Relaxed structures: SrF2

In SrF2, every F atom was replaced by H or Cl. Each began in the structure of SrF2, and the atoms and the lattice relaxed within its symmetry.

SrF2 (Fm-3m), relaxed in PBE+D3(BJ) (CP2K):
{"group": "Fm-3m", "cell": {"a": 5.853}, "sites": [["F", "8c", 0.25, 0.25, 0.25], ["Sr", "4a", 0, 0, 0]]}

SrH2 (Fm-3m), relaxed in PBEsol (VASP):
{"group": "Fm-3m", "cell": {"a": 5.798}, "sites": [["H", "8c", 0.25, 0.25, 0.25], ["Sr", "4a", 0, 0, 0]]}

SrH2 (Fm-3m), relaxed in r2SCAN (GPAW):
{"group": "Fm-3m", "cell": {"a": 5.865}, "sites": [["H", "8c", 0.25, 0.25, 0.25], ["Sr", "4a", 0, 0, 0]]}

SrH2 (Fm-3m), relaxed in PBE+D3(BJ) (CP2K):
{"group": "Fm-3m", "cell": {"a": 5.832}, "sites": [["H", "8c", 0.25, 0.25, 0.25], ["Sr", "4a", 0, 0, 0]]}
